Relaxed structures: CaFeOS

Hydrostatic pressure was applied to CaFeOS. The atoms and the lattice relaxed at each pressure.

CaFeOS (started in Cmc21), spin-polarized, relaxed in revTPSS (VASP):
{"group": "Pmn2_1", "cell": {"a": 3.755, "b": 6.529, "c": 11.036}, "sites": [["Ca", "2a", 0, 0.0768, 0.7923], ["Ca", "2a", 0, 0.4232, 0.2924], ["Fe", "2a", 0, 0.7359, 0.0556], ["Fe", "2a", 0, 0.7639, 0.5557], ["O", "2a", 0, 0.7436, 0.7245], ["O", "2a", 0, 0.7564, 0.2244], ["S", "2a", 0, 0.0878, 0.4766], ["S", "2a", 0, 0.4121, 0.9764]]}

CaFeOS (Cmc21), at 2 GPa, spin-polarized, relaxed in PBE (VASP):
{"group": "Cmc2_1", "cell": {"a": 3.722, "b": 6.463, "c": 10.933}, "sites": [["Ca", "4a", 0, 0.3289, 0.791], ["Fe", "4a", 0, 0.0106, 0.5533], ["O", "4a", 0, 0.0041, 0.2243], ["S", "4a", 0, 0.3363, 0.4804]]}

CaFeOS (Cmc21), at 2 GPa, spin-polarized, relaxed in revTPSS (VASP):
{"group": "Cmc2_1", "cell": {"a": 3.73, "b": 6.49, "c": 10.887}, "sites": [["Ca", "4a", 0, 0.3266, 0.7928], ["Fe", "4a", 0, 0.0143, 0.5546], ["O", "4a", 0, 0.0064, 0.2251], ["S", "4a", 0, 0.3382, 0.4766]]}

CaFeOS (Cmc21), at 4 GPa, spin-polarized, relaxed in PBE (VASP):
{"group": "Cmc2_1", "cell": {"a": 3.699, "b": 6.42, "c": 10.796}, "sites": [["Ca", "4a", 0, 0.3292, 0.7915], ["Fe", "4a", 0, 0.0103, 0.5523], ["O", "4a", 0, 0.0039, 0.2248], ["S", "4a", 0, 0.3363, 0.4804]]}

CaFeOS (Cmc21), at 4 GPa, spin-polarized, relaxed in revTPSS (VASP):
{"group": "Cmc2_1", "cell": {"a": 3.709, "b": 6.461, "c": 10.738}, "sites": [["Ca", "4a", 0, 0.3265, 0.793], ["Fe", "4a", 0, 0.0145, 0.5535], ["O", "4a", 0, 0.0063, 0.2257], ["S", "4a", 0, 0.3384, 0.4768]]}

CaFeOS (Cmc21), at 8 GPa, spin-polarized, relaxed in PBE (VASP):
{"group": "Cmc2_1", "cell": {"a": 3.657, "b": 6.354, "c": 10.559}, "sites": [["Ca", "4a", 0, 0.3294, 0.7922], ["Fe", "4a", 0, 0.0097, 0.5507], ["O", "4a", 0, 0.0034, 0.2257], ["S", "4a", 0, 0.3364, 0.4803]]}

CaFeOS (Cmc21), at 8 GPa, spin-polarized, relaxed in revTPSS (VASP):
{"group": "Cmc2_1", "cell": {"a": 3.675, "b": 6.435, "c": 10.414}, "sites": [["Ca", "4a", 0, 0.3267, 0.7928], ["Fe", "4a", 0, 0.0143, 0.551], ["O", "4a", 0, 0.0052, 0.2273], ["S", "4a", 0, 0.3382, 0.4778]]}
